Relaxed structures: NaBaPdH3

In NaBaPdH3, one Na atom in 6 was replaced by Li, Ca or Sr. All runs used one cell of 36 atoms, in which the atoms and the lattice relaxed.

NaBaPdH3 (P63/mmc), relaxed in PBE (VASP):
{"group": "P6_3/mmc", "cell": {"a": 6.089, "c": 6.198}, "sites": [["Ba", "2d", "1/3", "2/3", 0.75], ["H", "6h", 0.1687, 0.3374, 0.25], ["Na", "2a", 0, 0, 0], ["Pd", "2c", "1/3", "2/3", 0.25]]}

Li substituting for Na in NaBaPdH3 (P63/mmc), 1 in 6, relaxed in PBE (VASP):
{"group": "R-3", "cell": {"a": 10.473, "c": 18.512}, "sites": [["Ba", "18f", 0.0007, 0.6703, 0.5824], ["H", "18f", 0.0011, 0.1671, 0.571], ["H", "18f", 0.0054, 0.1708, 0.258], ["H", "18f", 0.0064, 0.8352, 0.0853], ["Li", "3b", 0, 0, 0.5], ["Na", "3a", 0, 0, 0], ["Na", "6c", 0, 0, 0.1708], ["Na", "6c", 0, 0, 0.3409], ["Pd", "18f", 0.0004, 0.6677, 0.7501]]}

Ca substituting for Na in NaBaPdH3 (P63/mmc), 1 in 6, spin-polarized, relaxed in PBE (VASP):
{"group": "R-3", "cell": {"a": 10.462, "c": 19.03}, "sites": [["Ba", "18f", 0.0001, 0.6586, 0.5864], ["Ca", "3b", 0, 0, 0.5], ["H", "18f", 0.0001, 0.8262, 0.0805], ["H", "18f", 0.0032, 0.8283, 0.757], ["H", "18f", 0.005, 0.158, 0.5895], ["Na", "3a", 0, 0, 0], ["Na", "6c", 0, 0, 0.1623], ["Na", "6c", 0, 0, 0.3245], ["Pd", "18f", 0.0011, 0.6812, 0.4197]]}

Sr substituting for Na in NaBaPdH3 (P63/mmc), 1 in 6, spin-polarized, relaxed in PBE (VASP):
{"group": "R-3", "cell": {"a": 10.473, "c": 19.196}, "sites": [["Ba", "18f", 0.0067, 0.6573, 0.5873], ["H", "18f", 0.0036, 0.8218, 0.0759], ["H", "18f", 0.011, 0.8309, 0.7683], ["H", "18f", 0.0322, 0.176, 0.601], ["Na", "3a", 0, 0, 0], ["Na", "6c", 0, 0, 0.1572], ["Na", "6c", 0, 0, 0.3181], ["Pd", "18f", 0.0119, 0.6917, 0.4196], ["Sr", "3b", 0, 0, 0.5]]}
